Relaxed structures: InAl2PAs2

A uniaxial stress strained InAl2PAs2 along [1-100]. Positive strain is tensile. Indices refer to the conventional cell of the ordered crystal (P3m1). The atoms and the rest of the lattice relaxed, so that the only stress is the imposed one.

InAl2PAs2 (P3m1), -0.75% uniaxial strain along [1-100], relaxed in PBEsol (VASP):
{"group": "Cm", "cell": {"a": 6.976, "b": 4.069, "c": 9.983, "beta": 90.2}, "sites": [["Al", "2a", 0.0002, 0, 0.0128], ["Al", "2a", 0.1668, 0.5, 0.3211], ["As", "2a", 0.3327, 0, 0.4011], ["As", "2a", 0.4998, 0.5, 0.7681], ["In", "2a", 0.3342, 0, 0.6638], ["P", "2a", 0.1663, 0.5, 0.0831]]}

InAl2PAs2 (P3m1), -1.5% uniaxial strain along [1-100], relaxed in PBEsol (VASP):
{"group": "Cm", "cell": {"a": 6.923, "b": 4.08, "c": 9.996, "beta": 90.41}, "sites": [["Al", "2a", 0.0005, 0, 0.0127], ["Al", "2a", 0.167, 0.5, 0.3209], ["As", "2a", 0.3321, 0, 0.4013], ["As", "2a", 0.4995, 0.5, 0.7684], ["In", "2a", 0.335, 0, 0.6635], ["P", "2a", 0.1659, 0.5, 0.0833]]}

InAl2PAs2 (P3m1), -2.25% uniaxial strain along [1-100], relaxed in PBEsol (VASP):
{"group": "Cm", "cell": {"a": 6.87, "b": 4.092, "c": 10.008, "beta": 90.64}, "sites": [["Al", "2a", 0.0008, 0, 0.0125], ["Al", "2a", 0.1672, 0.5, 0.3207], ["As", "2a", 0.3314, 0, 0.4015], ["As", "2a", 0.4992, 0.5, 0.7686], ["In", "2a", 0.3358, 0, 0.6633], ["P", "2a", 0.1655, 0.5, 0.0834]]}

InAl2PAs2 (P3m1), -2.25% uniaxial strain along [1-100], other dimensions held, relaxed in PBEsol (VASP):
{"group": "Cm", "cell": {"a": 6.87, "b": 4.058, "c": 9.969, "beta": 90.0}, "sites": [["Al", "2a", 0.0012, 0, 0.9873], ["Al", "2a", 0.1666, 0.5, 0.6793], ["As", "2a", 0.3309, 0, 0.5986], ["As", "2a", 0.4994, 0.5, 0.2312], ["In", "2a", 0.3361, 0, 0.337], ["P", "2a", 0.1658, 0.5, 0.9166]]}
